Relaxed structures: GeO2

Biaxial strain was applied to GeO2 in the (100) plane. Positive strain is tensile. The atoms and the rest of the lattice relaxed, so that the only stress is the imposed one.

GeO2 (P41212), -0.5% biaxial strain in the (100) plane, relaxed in r2SCAN (our DFT code):
{"group": "P2_12_12_1", "cell": {"a": 4.958, "b": 4.989, "c": 7.077}, "sites": [["Ge", "4a", 0.0774, 0.674, 0.3746], ["O", "4a", 0.0237, 0.3333, 0.333], ["O", "4a", 0.0794, 0.2755, 0.9166]]}

GeO2 (P41212), -0.5% biaxial strain in the (100) plane, relaxed in PBEsol (our DFT code):
{"group": "P2_12_12_1", "cell": {"a": 4.958, "b": 4.989, "c": 7.154}, "sites": [["Ge", "4a", 0.0758, 0.6755, 0.3746], ["O", "4a", 0.0239, 0.3321, 0.3337], ["O", "4a", 0.0782, 0.2756, 0.9159]]}

GeO2 (P41212), -1% biaxial strain in the (100) plane, relaxed in r2SCAN (our DFT code):
{"group": "P2_12_12_1", "cell": {"a": 4.933, "b": 4.997, "c": 7.042}, "sites": [["Ge", "4a", 0.0793, 0.6735, 0.3742], ["O", "4a", 0.0233, 0.3334, 0.3338], ["O", "4a", 0.0754, 0.2769, 0.9153]]}

GeO2 (P41212), -1% biaxial strain in the (100) plane, relaxed in PBEsol (our DFT code):
{"group": "P2_12_12_1", "cell": {"a": 4.933, "b": 4.997, "c": 7.118}, "sites": [["Ge", "4a", 0.0776, 0.6749, 0.3742], ["O", "4a", 0.0236, 0.332, 0.3345], ["O", "4a", 0.0743, 0.2769, 0.9147]]}

GeO2 (P41212), -1% biaxial strain in the (100) plane, relaxed in rev-vdW-DF2 (CP2K):
{"group": "P2_12_12_1", "cell": {"a": 4.903, "b": 4.975, "c": 7.09}, "sites": [["Ge", "4a", 0.0843, 0.6683, 0.374], ["O", "4a", 0.0268, 0.3201, 0.3385], ["O", "4a", 0.0619, 0.2781, 0.9107]]}

GeO2 (P41212), -1.5% biaxial strain in the (100) plane, relaxed in r2SCAN (our DFT code):
{"group": "P2_12_12_1", "cell": {"a": 4.908, "b": 5.004, "c": 7.006}, "sites": [["Ge", "4a", 0.0811, 0.673, 0.3738], ["O", "4a", 0.0228, 0.3335, 0.3347], ["O", "4a", 0.0714, 0.2784, 0.9141]]}

GeO2 (P41212), -1.5% biaxial strain in the (100) plane, relaxed in PBEsol (our DFT code):
{"group": "P2_12_12_1", "cell": {"a": 4.908, "b": 5.005, "c": 7.082}, "sites": [["Ge", "4a", 0.0794, 0.6744, 0.3738], ["O", "4a", 0.0232, 0.3321, 0.3354], ["O", "4a", 0.0704, 0.2783, 0.9135]]}

GeO2 (P41212), -1.5% biaxial strain in the (100) plane, relaxed in rev-vdW-DF2 (CP2K):
{"group": "P2_12_12_1", "cell": {"a": 4.878, "b": 4.977, "c": 7.054}, "sites": [["Ge", "4a", 0.0851, 0.6667, 0.3738], ["O", "4a", 0.0274, 0.3182, 0.3397], ["O", "4a", 0.0595, 0.2784, 0.9095]]}

GeO2 (P41212), -1.5% biaxial strain in the (100) plane, other dimensions held, relaxed in r2SCAN (our DFT code):
{"group": "P2_12_12_1", "cell": {"a": 4.908, "b": 4.983, "c": 7.006}, "sites": [["Ge", "4a", 0.0813, 0.6719, 0.374], ["O", "4a", 0.0235, 0.3308, 0.3352], ["O", "4a", 0.0714, 0.2779, 0.914]]}

GeO2 (P41212), -1.5% biaxial strain in the (100) plane, other dimensions held, relaxed in PBEsol (our DFT code):
{"group": "P2_12_12_1", "cell": {"a": 4.908, "b": 4.983, "c": 7.082}, "sites": [["Ge", "4a", 0.0796, 0.6733, 0.3741], ["O", "4a", 0.0239, 0.3293, 0.3359], ["O", "4a", 0.0703, 0.2779, 0.9134]]}

GeO2 (P41212), -1.5% biaxial strain in the (100) plane, other dimensions held, relaxed in rev-vdW-DF2 (CP2K):
{"group": "P2_12_12_1", "cell": {"a": 4.878, "b": 4.952, "c": 7.054}, "sites": [["Ge", "4a", 0.0849, 0.6647, 0.3742], ["O", "4a", 0.0278, 0.3143, 0.3404], ["O", "4a", 0.0599, 0.2782, 0.9094]]}
